Relaxed structures: HfTiO4

The amount of F in HfTiO4 was varied, by putting it in place of one O atom (next to 1 Hf and 2 Ti) in cells of 30, 12 and 6 atoms. In each cell the atoms and the lattice relaxed.

HfTiO4 (C2), relaxed in PBEsol (Quantum ESPRESSO):
{"group": "C2", "cell": {"a": 5.515, "b": 5.524, "c": 5.68, "beta": 118.41}, "sites": [["Hf", "2a", 0, 0.8676, 0], ["O", "4c", 0.1951, 0.1197, 0.8924], ["O", "4c", 0.2177, 0.8728, 0.4277], ["Ti", "2b", 0, 0.1473, 0.5]]}

F substituting for O (next to 1 Hf and 2 Ti) in HfTiO4 (C2), 5% F, spin-polarized, relaxed in PBEsol (Quantum ESPRESSO):
30
Lattice="5.4895 2.7562 -5.0327 2.7393 -5.5376 -5.0119 -2.8126 5.5378 -4.97" pbc="T T T"
F 5.432 2.065 -12.851
Ti 3.913 3.587 -12.486
O 2.683 2.083 -12.14
O 1.326 0.675 -10.522
O 4.041 3.48 -10.53
Hf 2.677 7.603 -10.066
Hf 5.46 -0.708 -10.043
Hf 2.691 2.07 -10.012
O 6.87 -2.098 -9.464
O 4.099 0.695 -9.496
O 1.306 3.456 -9.477
O 5.445 -0.691 -7.882
O 2.686 2.061 -7.877
O -0.05 4.85 -7.856
Ti 1.469 -2.216 -7.476
Ti 4.026 0.72 -7.528
Ti 1.324 3.45 -7.515
O 5.475 2.065 -7.152
O 2.705 -0.708 -7.149
O -0.089 2.09 -7.12
O 2.737 4.821 -7.141
O 4.085 0.699 -5.551
O 1.37 -2.105 -5.519
O 1.336 3.456 -5.533
Hf 2.727 -0.696 -5.021
Hf -0.042 2.083 -5.009
O 1.327 0.68 -4.483
O -1.443 3.473 -4.409
O 0.004 2.065 -2.849
Ti 1.433 0.647 -2.517

F substituting for O (next to 1 Hf and 2 Ti) in HfTiO4 (C2), 25% F, spin-polarized, relaxed in PBEsol (Quantum ESPRESSO):
6
Lattice="2.8103 -2.8104 -0.0227 2.7792 2.7793 -0.0204 -2.7585 0.0173 5.1129" pbc="T T T"
O 4.192 0.676 0.516
F 0.02 -0.699 2.149
Ti 1.429 -2.104 2.542
O 2.821 -0.715 2.933
O -1.371 0.711 4.621
Hf 0.023 2.098 5.005
